Relaxed structures: NaCuSe

One point defect at a time was put into strained NaCuSe: Na vacancy; Se vacancy; Se interstitial. The perfect cell has 24 atoms. Its lattice was held, and the atoms relaxed.

A neutral Na vacancy in NaCuSe (Cmme), under +0.8% of biaxial strain in the (110) plane, 24-atom cell, relaxed in PBE (GPAW):
{"group": "Fmm2", "cell": {"a": 11.518, "b": 11.706, "c": 13.906}, "sites": [["Cu", "16e", 0.1202, 0.1198, 0.0023], ["Cu", "16e", 0.1221, 0.1203, 0.5021], ["Na", "4a", 0, 0, 0.6693], ["Na", "8b", 0.25, 0.25, 0.1674], ["Na", "8c", 0, 0.2435, 0.3282], ["Na", "8d", 0.2442, 0, 0.3277], ["Se", "4a", 0, 0, 0.3899], ["Se", "4a", 0, 0, 0.8866], ["Se", "8b", 0.25, 0.25, 0.3939], ["Se", "8c", 0, 0.2497, 0.1078], ["Se", "8d", 0.2482, 0, 0.109]]}

A neutral Se vacancy in NaCuSe (Cmme), under +0.8% of biaxial strain in the (110) plane, 24-atom cell, relaxed in PBE (GPAW):
23
Lattice="0 -5.8531 5.759 0 -5.8531 -5.759 6.9531 0 -5.759" pbc="T T T"
Cu 3.688 -5.132 -7.923
Se 4.85 -7.144 -7.017
Na 6.142 -4.161 -6.995
Cu 3.906 -5.538 -5.385
Cu 3.756 -7.939 -4.934
Na 0.702 -4.628 -4.579
Se 5.504 -4.124 -4.2
Na 4.94 -1.31 -4.151
Se 4.838 -10.063 -4.149
Na 6.198 -6.915 -3.957
Cu 3.211 -3.714 -3.577
Cu 2.861 -6.306 -3.301
Cu 3.915 -8.407 -2.557
Na 0.711 -7.629 -1.672
Se 1.948 -4.689 -1.7
Se 1.45 -10.412 -1.585
Na 1.793 -1.606 -1.466
Na 5.124 -4.313 -1.338
Se 5.523 -7.193 -1.179
Cu 3.215 -6.61 -0.75
Cu 3.071 -9.13 -0.315
Se 2 -7.547 1.242
Na 1.804 -4.444 1.298

A neutral Se interstitial in NaCuSe (Cmme), under +0.8% of biaxial strain in the (110) plane, 24-atom cell, relaxed in PBE (GPAW):
25
Lattice="0 -5.8531 5.759 0 -5.8531 -5.759 6.9531 0 -5.759" pbc="T T T"
Na 5.706 -4.353 -7.173
Se 5.043 -7.384 -6.973
Se 6.847 -1.513 -5.867
Cu 3.313 -3.119 -5.789
Cu 3.554 -5.797 -5.611
Cu 3.657 -8.779 -5.419
Na 1.073 -4.478 -4.417
Se 5.129 -10.295 -4.265
Se 2.071 -7.324 -4.287
Se 4.953 -4.337 -4.209
Na 5.924 -7.285 -4.124
Na 4.949 -1.472 -3.991
Cu 3.401 -8.897 -2.872
Cu 3.408 -5.754 -2.919
Cu 3.855 -3.454 -2.115
Na 1.935 -1.538 -1.796
Se 1.662 -4.427 -1.646
Se 1.958 -10.364 -1.507
Na 1.018 -7.367 -1.54
Se 4.606 -7.338 -1.43
Na 6.121 -4.787 -1.295
Cu 3.344 -5.488 -0.262
Na 0.808 -4.08 1.128
Se 1.862 -7.249 1.191
Cu 3.008 -5.398 2.222
